Computed properties of Mg2La3In (Cmmm)

The starting structure is a calculated one from the Alexandria database (agm005725408).

How was it computed?
We optimised the atoms and lattice with plane-wave r2SCAN in our DFT code, keeping the symmetry. For comparison we relaxed it with PBEsol (our DFT code).

Computing times, on virtual CPUs of a shared AMD EPYC server
Method | k-points | One run
r2SCAN (our DFT code) | 7×7×10 | 58 s on 1 CPU
PBEsol (our DFT code) | 7×7×10 | 50 s on 1 CPU
HSE06 (our DFT code) | 6×6×8 | 2 min on 6 CPUs
HISS (our DFT code) | 6×6×8 | 2.1 min on 6 CPUs
One run is the wall time to compute the 6-atom cell from scratch, at fixed geometry with those k-points, plus any analysis of its bands, orbitals and charges, which differs between methods.

The plasma energy is the unscreened one, from the bands' slopes on the Fermi surface, which was sampled on a fine grid of its own, and not on the k-mesh. It is not the plasmon's energy, which is shifted by transitions between bands. Among metals that have been measured, Drude fits to optical data mostly come within 10% of such values for simple and noble metals. They are up to about 40% lower for transition metals and their compounds, and lower still for strongly correlated ones. The mean over directions is a root mean square. The resistivity is only the part that phonons cause in a perfect, ordered crystal, by the Boltzmann equation with harmonic phonons and no thermal expansion. In tests, half of 74 compounds measured 1.1 to 2 times r2SCAN's value, or 1.2 to 2.1 times PBEsol's, in part from their defects. A quarter measured more, carbides often several times as much, and a few about a third less than was computed. With a mean free path under about 3 nm a real metal's resistivity begins to saturate. That is left out, and may be why PBEsol puts titanium's and vanadium's about 25% high. Vanadium's is 60% high in r2SCAN, which makes its coupling too strong. The mean over directions is the inverse of the mean conductivity, and is near a polycrystal's value.

Where are the atoms?
data_Mg2La3In
_symmetry_space_group_name_H-M 'Cmmm'
_symmetry_Int_Tables_number 65
_cell_length_a 5.576
_cell_length_b 16.825
_cell_length_c 4.012
_cell_angle_alpha 90
_cell_angle_beta 90
_cell_angle_gamma 90
loop_
_atom_site_label
_atom_site_fract_x
_atom_site_fract_y
_atom_site_fract_z
Mg1 0 0.172 0.5
In1 0 0.5 0.5
La1 0 0 0
La2 0 0.3362 0

What does the calculation predict?
Property | r2SCAN | PBEsol
Formation energy (eV/atom) | −0.309 | −0.245
Volume per atom (Å³) | 31.37 | 29.70
Resistivity from phonons at 300 K (mean over directions), in μΩ cm | 123 | 106
Drude plasma energy (mean over directions), in eV | 2.62 | 2.87

It has no band gap in r2SCAN, and the states at the Fermi level are mainly La d. It has none in HSE06 or HISS either. rSCAN in the program GPAW has no result, as it didn't converge within the allowed steps.

What is known of its stability?
At 0 K, r2SCAN finds no imaginary vibration in a supercell of 72 atoms.